Relaxed structures: PdBr2

The amount of Se in PdBr2 was varied, by putting it in place of one Br atom in cells of 24, 12 and 6 atoms. In each cell the atoms and the lattice relaxed.

PdBr2 (P42/mnm), relaxed in rev-vdW-DF2 (VASP):
{"group": "P4_2/mnm", "cell": {"a": 6.191, "c": 3.89}, "sites": [["Br", "4f", 0.1929, 0.8071, 0.5], ["Pd", "2a", 0, 0, 0]]}

Se substituting for Br in PdBr2 (P42/mnm), 6.25% Se, relaxed in rev-vdW-DF2 (VASP):
{"group": "Imm2", "cell": {"a": 8.805, "b": 15.49, "c": 8.731}, "sites": [["Br", "2a", 0, 0, 0.3107], ["Br", "2b", 0, 0.5, 0.3105], ["Br", "2b", 0, 0.5, 0.695], ["Br", "4d", 0, 0.249, 0.6945], ["Br", "4d", 0, 0.2508, 0.3082], ["Br", "8e", 0.1916, 0.3747, 0.0047], ["Br", "8e", 0.1923, 0.1241, 0.9946], ["Pd", "2a", 0, 0, 0.9803], ["Pd", "2b", 0, 0.5, 0.0031], ["Pd", "4d", 0, 0.123, 0.5043], ["Pd", "4d", 0, 0.2493, 0.9999], ["Pd", "4d", 0, 0.374, 0.5029], ["Se", "2a", 0, 0, 0.6833]]}

Se substituting for Br in PdBr2 (P42/mnm), 6.25% Se, relaxed in r2SCAN+rVV10 (VASP) (doubtful: it relaxed to a cell whose proportions differ from the given one's by over 8%):
{"group": "Imm2", "cell": {"a": 9.168, "b": 14.747, "c": 9.137}, "sites": [["Br", "2a", 0, 0, 0.6805], ["Br", "2b", 0, 0.5, 0.3114], ["Br", "2b", 0, 0.5, 0.6811], ["Br", "4d", 0, 0.2508, 0.3116], ["Br", "4d", 0, 0.2529, 0.6853], ["Br", "8e", 0.1846, 0.1244, 0.0079], ["Br", "8e", 0.1855, 0.3752, 0.9944], ["Pd", "2a", 0, 0, 0.0222], ["Pd", "2b", 0, 0.5, 0.9957], ["Pd", "4d", 0, 0.1242, 0.4943], ["Pd", "4d", 0, 0.2501, 0.0012], ["Pd", "4d", 0, 0.3747, 0.4966], ["Se", "2a", 0, 0, 0.3219]]}

Se substituting for Br in PdBr2 (P42/mnm), 12.5% Se, relaxed in rev-vdW-DF2 (VASP):
12
Lattice="6.3629 -0.1139 3.8387 -0.118 5.9942 3.8387 -6.3629 0.1139 3.8387" pbc="T T T"
Br -1.142 1.328 1.917
Pd -0.059 0.009 3.851
Se -4.106 1.623 3.851
Br 1.96 1.686 3.851
Pd -3.332 3.015 5.723
Br -1.142 1.328 5.785
Pd 3.031 2.901 5.818
Br 0.994 4.724 5.798
Pd 0.108 0.139 7.69
Br 4.193 4.22 7.69
Br -2.272 4.342 7.69
Br 0.994 4.724 9.582

Se substituting for Br in PdBr2 (P42/mnm), 12.5% Se, relaxed in r2SCAN+rVV10 (VASP):
12
Lattice="6.5646 -0.1024 3.7014 -0.1082 6.1465 3.7014 -6.5646 0.1024 3.7014" pbc="T T T"
Br -1.117 1.352 1.854
Pd -0.053 0.018 3.713
Se -4.218 1.672 3.713
Br 2.073 1.729 3.713
Pd -3.428 3.066 5.528
Br -1.117 1.352 5.573
Pd 3.137 2.963 5.6
Br 0.984 4.874 5.588
Pd 0.141 0.168 7.415
Br 4.264 4.292 7.415
Br -2.379 4.439 7.415
Br 0.984 4.874 9.241

Se substituting for Br in PdBr2 (P42/mnm), 25% Se, relaxed in rev-vdW-DF2 (VASP):
6
Lattice="0 0 3.7339 6.3708 -0.3862 0 -0.3938 6.0675 0" pbc="T T T"
Br 5.319 1.06 1.852
Pd 2.846 2.74 1.852
Br 0.711 4.679 1.852
Pd 0.088 0.086 3.719
Se 2.275 1.272 3.719
Br 3.798 4.235 3.719
